Hexagonal Cd2Cu3Si from first principles

Cd2Cu3Si was built from Mg2Cu3Si (P63/mmc) by replacing Mg by Cd.

Method
Structure relaxed by r2SCAN in the program VASP. Relaxed separately: PBEsol (Quantum ESPRESSO) and the machine-learned potential MACE-MPA-0.

Computing times, on virtual CPUs of a shared Intel Xeon server
Method | k-points | One run
r2SCAN (VASP) | 7×7×4 | not given
r2SCAN (GPAW) | 7×7×4 | 3 min on 8 CPUs
PBEsol (Quantum ESPRESSO) | 7×7×4 | not given
TM (VASP) | 7×7×4 | not given
HSE06 (VASP) | 6×6×4 | not given
HSE03 (VASP) | 6×6×4 | not given
MACE-MPA-0 | n/a | under 1 s on 1 CPU
One run is the wall time to compute the 12-atom cell from scratch, at fixed geometry with those k-points, plus any analysis of its bands, orbitals and charges, which differs between methods. HSE06 (VASP) takes its exact exchange from every second k-point along each axis. HSE03 (VASP) takes its exact exchange from every second k-point along each axis.

The density of states is a broadened average over interpolated bands, and can be 20% or more from the value at the Fermi level itself. The k-mesh alone can make changes of about 3% in the density of states, so its trend here is hardly resolved.

Structure
The crystal is hexagonal (P63/mmc). Its primitive cell in extended XYZ format, in Å:
12
Lattice="5.0837 0 0 -2.5418 4.4026 0 0 0 7.8336" pbc="T T T"
Cd 0 2.935 0.492
Cd 2.542 1.468 7.342
Cd 2.542 1.468 4.409
Cd 0 2.935 3.425
Si 0 0 0
Si 0 0 3.917
Cu 2.542 2.931 1.958
Cu 0 1.471 5.875
Cu -1.268 3.667 5.875
Cu 3.81 0.736 1.958
Cu 1.274 0.736 1.958
Cu 1.268 3.667 5.875

Stability
At 0 K, MACE-MPA-0 finds no imaginary vibration in a supercell of 48 atoms.

Properties
Property | Method and value
Formation energy (eV/atom) | r2SCAN gives −0.005, PBEsol gives −0.040, MACE-MPA-0 gives −0.012
Volume per atom (Å³) | r2SCAN gives 14.61, PBEsol gives 14.29, MACE-MPA-0 gives 15.04
Bulk modulus (GPa) | MACE-MPA-0 gives 100
Density of states within 0.4 eV of E_F (states/eV per atom) | r2SCAN gives 0.21, PBEsol gives 0.22

It has no band gap in r2SCAN. It has none in HSE06 or HSE03 either. With 9×9×5 k-points in place of 7×7×4, r2SCAN gives a density of states within 0.4 eV of E_F of 0.23 states/eV per atom.